Trigonal Ag2InGaO4 from first principles

This crystal was derived from AgGaO2 (R-3m) by making a 1 + 1 superlattice of Ga and In (0001) planes.

How was it computed?
We optimised the atoms and lattice with plane-wave r2SCAN in our DFT code, keeping the symmetry. We then ran the hybrid HSE06 (our DFT code) on the result.

Computing times, on virtual CPUs of a shared AMD EPYC server
Method | k-points | One run
r2SCAN (our DFT code) | 9×9×9 | 38 s on 1 CPU
r2SCAN+D3(BJ) (our DFT code) | 9×9×9 | 24 s on 1 CPU
mBEEF (VASP) | 9×9×9 | not given
M06-HF (VASP) | 5×5×5 | not given
HSE06 (our DFT code) | 5×5×5 | 54 s on 2 CPUs
One run is the wall time to compute the 8-atom cell from scratch, at fixed geometry with those k-points, plus any analysis of its bands, orbitals and charges, which differs between methods.

For the thermal conductivity, force constants were fitted to randomly displaced supercells, with k-meshes of their own, for the phonons' Boltzmann equation with three-phonon, four-phonon and isotope scattering. The crystal is perfect, ordered and at its 0 K volume, and conduction and scattering by electrons are left out. With r2SCAN or PBEsol, half of about 90 measured crystals came within a fifth and nine in ten within a factor of 2, not counting the softest and most anharmonic, for which no value is given. A random alloy can conduct several times less than an ordered one, and tens of times less if its masses differ widely. A learned potential lacks long-range dipole forces, and is typically 10 to 25% from DFT.

What does the calculation predict?
Property | Method and value
Band gap (eV) | r2SCAN gives 0.82, HSE06 gives 1.72
Formation energy (eV/atom) | r2SCAN gives −1.284
Volume per atom (Å³) | r2SCAN gives 13.33
Mean lattice thermal conductivity at 300 K (W/(m K)) | r2SCAN gives 12.2

In r2SCAN the gap is indirect; the valence edge is mainly Ag d and O p. With a new fit of force constants to other supercells, with denser k-meshes, and a denser mesh of phonons, r2SCAN gives a mean lattice thermal conductivity at 300 K of 14.3 W/(m K). M06-HF typically makes a semiconductor's gap 4.5 eV too wide. The hybrid M06-HF in the program VASP disagrees on the band gap, giving 9.50 eV. Local-orbital LDA in the program CP2K disagrees on the band gap, giving 0.26 eV.

What is known of its stability?
At 0 K, r2SCAN finds no imaginary vibration at the zone centre.

Where are the atoms?
The crystal is trigonal (R-3m). Its primitive cell in POSCAR format:
Ag2InGaO4
1.0
3.1284 0 0
-1.5642 2.7093 0
0 -1.8062 12.5806
O In Ga Ag
4 1 1 2
Direct
0.0528 0.1057 0.1585
0.5581 0.1161 0.6742
0.4472 0.8943 0.3415
0.9419 0.8839 0.8258
0.75 0.5 0.25
0.25 0.5 0.75
0.9975 0.995 0.9925
0.5025 0.005 0.5075